Relaxed structures: CrTi3ZrN5

Films of CrTi3ZrN5 with (110) faces were cut to different thicknesses. Each has the bulk's composition, and bare surfaces. The in-plane lattice was held at the bulk's, and all atoms relaxed.

CrTi3ZrN5 (I4mm), spin-polarized, relaxed in PBEsol:
{"group": "I4mm", "cell": {"a": 3.032, "c": 21.238}, "sites": [["Cr", "2a", 0, 0, 0.9954], ["N", "2a", 0, 0, 0.0988], ["N", "2a", 0, 0, 0.3018], ["N", "2a", 0, 0, 0.4952], ["N", "2a", 0, 0, 0.7035], ["N", "2a", 0, 0, 0.9007], ["Ti", "2a", 0, 0, 0.2055], ["Ti", "2a", 0, 0, 0.401], ["Ti", "2a", 0, 0, 0.8011], ["Zr", "2a", 0, 0, 0.5969]]}

The (110) surface of CrTi3ZrN5 (I4mm), 4.3 Å film, spin-polarized, relaxed in PBEsol:
20
Lattice="10.8334 0 0 -0.8488 4.2035 0 0 0 15.1442" pbc="T T F"
N 0.101 0.02 6.391
N 4.128 0.833 6.482
N 5.747 3.348 6.451
Zr 7.972 3.797 6.454
Ti 2.058 0.416 6.609
Ti 6.142 1.24 6.643
N 8.349 1.686 6.584
N 1.642 2.519 6.555
Ti 3.709 2.936 6.626
Cr -0.334 2.12 6.753
Cr 0.09 0.018 8.391
Ti 4.133 0.835 8.518
Ti 1.634 2.517 8.535
Ti 5.718 3.342 8.501
N 2.066 0.417 8.59
N 7.924 3.788 8.56
N 6.171 1.246 8.693
Zr 8.397 1.695 8.69
N 3.703 2.935 8.662
N -0.323 2.122 8.753

The (110) surface of CrTi3ZrN5 (I4mm), 6.4 Å film, spin-polarized, relaxed in PBEsol:
30
Lattice="10.8334 0 0 -0.8488 4.2035 0 0 0 17.2884" pbc="T T F"
N 8.343 1.685 6.339
N 0.1 0.02 6.514
N 4.132 0.834 6.491
N 1.654 2.521 6.496
N 5.734 3.345 6.471
Zr 7.967 3.796 6.496
Cr -0.317 2.123 6.561
Ti 2.058 0.416 6.686
Ti 6.148 1.241 6.665
Ti 3.687 2.932 6.682
Cr 0.045 0.009 8.644
N 2.057 0.415 8.644
Ti 4.169 0.842 8.644
N 6.196 1.251 8.644
Zr 8.398 1.696 8.644
N -0.341 2.119 8.644
Ti 1.601 2.511 8.644
N 3.701 2.935 8.644
Ti 5.761 3.351 8.644
N 7.941 3.791 8.644
Ti 2.058 0.416 10.602
Ti 6.148 1.241 10.623
Ti 3.687 2.932 10.606
Cr -0.317 2.123 10.728
N 0.1 0.02 10.775
N 4.132 0.834 10.797
N 1.654 2.521 10.792
N 5.734 3.345 10.817
Zr 7.967 3.796 10.792
N 8.343 1.685 10.95

The (110) surface of CrTi3ZrN5 (I4mm), 8.6 Å film, spin-polarized, relaxed in PBEsol:
40
Lattice="10.8334 0 0 -0.8488 4.2035 0 0 0 19.4325" pbc="T T F"
N 8.324 1.681 6.349
Zr 7.962 3.795 6.447
N 0.103 0.021 6.506
N 4.132 0.834 6.538
Cr -0.311 2.125 6.534
N 5.728 3.344 6.509
N 1.664 2.523 6.552
Ti 2.07 0.418 6.712
Ti 6.127 1.237 6.68
Ti 3.689 2.932 6.718
N 7.941 3.791 8.538
Cr 0.061 0.012 8.617
N 2.059 0.416 8.647
N 6.201 1.252 8.624
Zr 8.415 1.699 8.647
N 3.7 2.935 8.639
Ti 4.165 0.841 8.721
N -0.341 2.119 8.668
Ti 1.578 2.506 8.727
Ti 5.76 3.35 8.715
Ti 2.003 0.404 10.705
Ti 6.184 1.249 10.718
Ti 3.741 2.943 10.712
N 0.083 0.017 10.765
N 4.124 0.833 10.793
Cr -0.363 2.114 10.815
N 1.635 2.518 10.786
N 5.776 3.354 10.809
Zr 7.991 3.801 10.786
N 8.365 1.689 10.894
Ti 4.113 0.831 12.715
Ti 1.646 2.52 12.721
Ti 5.703 3.339 12.753
Cr 0.114 0.023 12.899
N 2.088 0.422 12.88
N 6.153 1.242 12.923
N -0.321 2.123 12.927
N 3.708 2.936 12.894
Zr 8.387 1.693 12.985
N 7.9 3.783 13.084
